Relaxed structures: Cs2Se

In Cs2Se at 0.5 GPa, every Cs atom was replaced by Na, K, Rb or Tl. Each began in the structure of Cs2Se, and the atoms and the lattice relaxed at 0.5 GPa within its symmetry.

Na2Se (P63/mmc), at 0.5 GPa, relaxed in PBE:
{"group": "P6_3/mmc", "cell": {"a": 4.858, "c": 6.736}, "sites": [["Na", "2a", 0, 0, 0], ["Na", "2d", "1/3", "2/3", 0.75], ["Se", "2c", "1/3", "2/3", 0.25]]}

K2Se (P63/mmc), at 0.5 GPa, relaxed in PBE:
{"group": "P6_3/mmc", "cell": {"a": 5.478, "c": 7.375}, "sites": [["K", "2a", 0, 0, 0], ["K", "2d", "1/3", "2/3", 0.75], ["Se", "2c", "1/3", "2/3", 0.25]]}

Rb2Se (P63/mmc), at 0.5 GPa, relaxed in PBE:
{"group": "P6_3/mmc", "cell": {"a": 5.741, "c": 7.682}, "sites": [["Rb", "2a", 0, 0, 0], ["Rb", "2d", "1/3", "2/3", 0.75], ["Se", "2c", "1/3", "2/3", 0.25]]}

Tl2Se (P63/mmc), at 0.5 GPa, relaxed in PBE:
{"group": "P6_3/mmc", "cell": {"a": 5.474, "c": 6.926}, "sites": [["Se", "2c", "1/3", "2/3", 0.25], ["Tl", "2a", 0, 0, 0], ["Tl", "2d", "1/3", "2/3", 0.75]]}
